Relaxed structures: TaMoSe2Te2

One point defect at a time was put into TaMoSe2Te2: Mo-on-Te antisite; Mo-on-Ta antisite; Te interstitial. The perfect cell has 24 atoms. Its lattice was held, and the atoms relaxed.

A neutral Mo-on-Te antisite in TaMoSe2Te2 (P-6m2), 24-atom cell, relaxed in rev-vdW-DF2 (VASP):
{"group": "P3m1", "cell": {"a": 6.925, "c": 13.566}, "sites": [["Mo", "1a", 0, 0, 0.638], ["Mo", "1a", 0, 0, 0.9991], ["Mo", "3d", 0.5003, 0.0005, 0.9969], ["Se", "1c", "2/3", "1/3", 0.1175], ["Se", "1c", "2/3", "1/3", 0.8774], ["Se", "3d", 0.165, 0.33, 0.8777], ["Se", "3d", 0.1677, 0.3354, 0.1174], ["Ta", "1c", "2/3", "1/3", 0.5005], ["Ta", "3d", 0.1505, 0.301, 0.5057], ["Te", "1a", 0, 0, 0.3463], ["Te", "3d", 0.0004, 0.5002, 0.3641], ["Te", "3d", 0.5007, 0.0015, 0.6453]]}

A neutral Mo-on-Ta antisite in TaMoSe2Te2 (P-6m2), 24-atom cell, relaxed in rev-vdW-DF2 (VASP):
{"group": "P-6m2", "cell": {"a": 6.925, "c": 13.566}, "sites": [["Mo", "1b", 0, 0, 0.5], ["Mo", "1c", "1/3", "2/3", 0], ["Mo", "3j", 0.3331, 0.1666, 0], ["Se", "2g", 0, 0, 0.1199], ["Se", "6n", 0.5002, 0.0003, 0.1198], ["Ta", "3k", 0.0206, 0.5103, 0.5], ["Te", "2h", "1/3", "2/3", 0.3476], ["Te", "6n", 0.3317, 0.1658, 0.3627]]}

A neutral Te interstitial in TaMoSe2Te2 (P-6m2), 24-atom cell, relaxed in rev-vdW-DF2 (VASP) (doubtful: the result may have an error that comes from the set-up or the analysis):
25
Lattice="6.9248 0 0 -3.4624 5.9971 0 0 0 13.5664" pbc="T T T"
Se 4.139 3.611 1.135
Se 5.993 0.501 1.286
Se 0.834 3.56 1.286
Se 2.55 0.53 1.353
Te -1.407 2.814 3.279
Te 2.683 2.456 5.104
Te -2.514 5.448 5.104
Te 0.918 5.47 5.141
Te -0.715 2.415 5.749
Ta 2.688 4.448 7.08
Ta 1.198 1.31 7.202
Ta 4.203 1.366 7.178
Ta -0.81 4.677 7.178
Te -0.783 2.454 8.879
Te 2.672 2.512 9.094
Te -2.568 5.43 9.094
Te 0.966 5.443 9.058
Se 6.005 0.593 11.632
Se 0.761 3.503 11.632
Se 4.284 3.527 11.642
Se 2.541 0.535 11.667
Mo 2.479 4.569 13.131
Mo 4.256 1.518 13.244
Mo -0.915 4.555 13.244
Mo 0.817 1.53 13.271
